Relaxed structures: VCr3C4

In VCr3C4, one Cr atom in 12 (site 1 of 2) was replaced by Mn or In. All runs used one cell of 32 atoms, in which the atoms and the lattice relaxed.

Mn substituting for Cr (site 1 of 2) in VCr3C4 (Pmmm), 1 in 12, spin-polarized, relaxed in PBE (VASP) (doubtful: the cells may differ in a second way, such as a distortion that only some of them made, so their differences needn't come from the stated change):
{"group": "Fmm2", "cell": {"a": 8.267, "b": 11.672, "c": 11.584}, "sites": [["C", "8b", 0.25, 0.25, 0.0024], ["C", "8b", 0.25, 0.25, 0.2486], ["C", "8c", 0, 0.1237, 0.3748], ["C", "8c", 0, 0.124, 0.1252], ["C", "8c", 0, 0.1248, 0.8754], ["C", "8c", 0, 0.1268, 0.6249], ["C", "8d", 0.2472, 0, 0.7478], ["C", "8d", 0.2494, 0, 0.501], ["Cr", "4a", 0, 0, 0.2438], ["Cr", "4a", 0, 0, 0.4828], ["Cr", "4a", 0, 0, 0.7497], ["Cr", "8c", 0, 0.2387, 0.256], ["Cr", "8c", 0, 0.2442, 0.0045], ["Cr", "16e", 0.2338, 0.1239, 0.6244], ["Mn", "4a", 0, 0, 0.0038], ["V", "16e", 0.2446, 0.1247, 0.8752]]}
